Cubic Ca2MgMoO6 from first principles

This crystal was modelled from Sr2MgMoO6 (P-1) by replacing Sr by Ba, then replacing Ba by Ca.

VASP relaxed the cell in HSE06, with PBE PAW potentials (O, Mg, Ca_sv, Mo_sv), a 520 eV cutoff, Gaussian smearing of 0.02 eV, 25% exact exchange screened at 0.2 1/Å, and energies, forces and stresses corrected to twice the k-points along each axis by r2SCAN's change. A copy was also relaxed with r2SCAN (VASP) and the machine-learned potential PET-MAD-S 1.6.

Computing times, on virtual CPUs of a shared AMD EPYC server
Method | k-points | One run
HSE06 (VASP) | 3×3×3 | not given
r2SCAN (VASP) | 6×6×6 | not given
TASK (GPAW) | 6×6×6 | 19 min on 2 CPUs
r2SCANh (VASP) | 3×3×3 | not given
PET-MAD-S 1.6 | n/a | under 1 s on 1 CPU
One run is the wall time to compute the 10-atom cell from scratch, at fixed geometry with those k-points, plus any analysis of its bands, orbitals and charges, which differs between methods. Semilocal runs correct the energies, forces and stresses of HSE06 (VASP) and r2SCANh (VASP) for a coarse k-mesh, and a single run's time leaves them out.

A machine-learned potential finds that this structure, once disturbed, distorts and gains at least 77 meV per atom. The HSE06 k-mesh is coarse, which can put its gap about 0.05 eV off.

The crystal is cubic (Fm-3m). Its primitive cell in extended XYZ format, in Å:
10
Lattice="5.4894 0 -0.0003 0 5.4894 -0.0012 -2.7445 -2.7438 3.8823" pbc="T T T"
O 4.078 1.411 -0.001
O 1.411 4.078 -0.001
O 2.745 2.745 1.885
O 0 0 1.996
O 4.078 4.078 -0.001
O 1.411 1.411 0
Mg 0 0 0
Ca 2.745 0 1.941
Ca 0 2.745 1.94
Mo 2.745 2.745 -0.001

Mg has 6 O at 2.00 Å; Mo has 6 O at 1.89 Å.

At 0 K, PBEsol in the program VASP finds it unstable, with imaginary vibration at the zone centre (down to 219i cm⁻¹).

Property | HSE06 | r2SCAN | PET-MAD-S 1.6
Band gap (eV) | 3.44 | 2.38 | n/a
Formation energy (eV/atom) | −2.632 | −2.847 | n/a
Volume per atom (Å³) | 11.70 | 11.73 | 11.73
Bulk modulus (GPa) | 152 | 152 | 144
Shear modulus (GPa) | 86 | 88 | 84
Debye temperature from elasticity (K) | 660 | 666 | 650

In HSE06 the gap is indirect; the valence edge is mainly O p.